Relaxed structures: Ba2AgInO4

In Ba2AgInO4, every Ba atom was replaced by Ca or Sr. Each began in the structure of Ba2AgInO4, and the atoms and the lattice relaxed within its symmetry.

Ba2AgInO4 (P4/mmm), relaxed in PBE (VASP):
{"group": "P4/mmm", "cell": {"a": 4.201, "c": 8.688}, "sites": [["Ag", "1b", 0, 0, 0.5], ["Ba", "2h", 0.5, 0.5, 0.2194], ["In", "1a", 0, 0, 0], ["O", "2f", 0, 0.5, 0], ["O", "2g", 0, 0, 0.266]]}

Ba2AgInO4 (P4/mmm), relaxed in PW91 (GPAW):
{"group": "P4/mmm", "cell": {"a": 4.195, "c": 8.679}, "sites": [["Ag", "1b", 0, 0, 0.5], ["Ba", "2h", 0.5, 0.5, 0.2206], ["In", "1a", 0, 0, 0], ["O", "2f", 0, 0.5, 0], ["O", "2g", 0, 0, 0.2662]]}

Ca2AgInO4 (P4/mmm), unstable to distortion according to a learned potential, relaxed in PW91 (GPAW):
{"group": "P4/mmm", "cell": {"a": 4.04, "c": 8.495}, "sites": [["Ag", "1b", 0, 0, 0.5], ["Ca", "2h", 0.5, 0.5, 0.1968], ["In", "1a", 0, 0, 0], ["O", "2f", 0, 0.5, 0], ["O", "2g", 0, 0, 0.2621]]}

Sr2AgInO4 (P4/mmm), unstable to distortion according to a learned potential, relaxed in PW91 (GPAW):
{"group": "P4/mmm", "cell": {"a": 4.1, "c": 8.591}, "sites": [["Ag", "1b", 0, 0, 0.5], ["In", "1a", 0, 0, 0], ["O", "2f", 0, 0.5, 0], ["O", "2g", 0, 0, 0.2644], ["Sr", "2h", 0.5, 0.5, 0.2082]]}

Sr2AgInO4 (P4/mmm), held on the lattice of Ba2AgInO4, relaxed in PBE (VASP):
{"group": "P4/mmm", "cell": {"a": 4.201, "c": 8.688}, "sites": [["Ag", "1b", 0, 0, 0.5], ["In", "1a", 0, 0, 0], ["O", "2f", 0, 0.5, 0], ["O", "2g", 0, 0, 0.2638], ["Sr", "2h", 0.5, 0.5, 0.2046]]}

Sr2AgInO4 (P4/mmm), held on the lattice of Ba2AgInO4, relaxed in PW91 (GPAW):
{"group": "P4/mmm", "cell": {"a": 4.195, "c": 8.679}, "sites": [["Ag", "1b", 0, 0, 0.5], ["In", "1a", 0, 0, 0], ["O", "2f", 0, 0.5, 0], ["O", "2g", 0, 0, 0.2636], ["Sr", "2h", 0.5, 0.5, 0.2043]]}
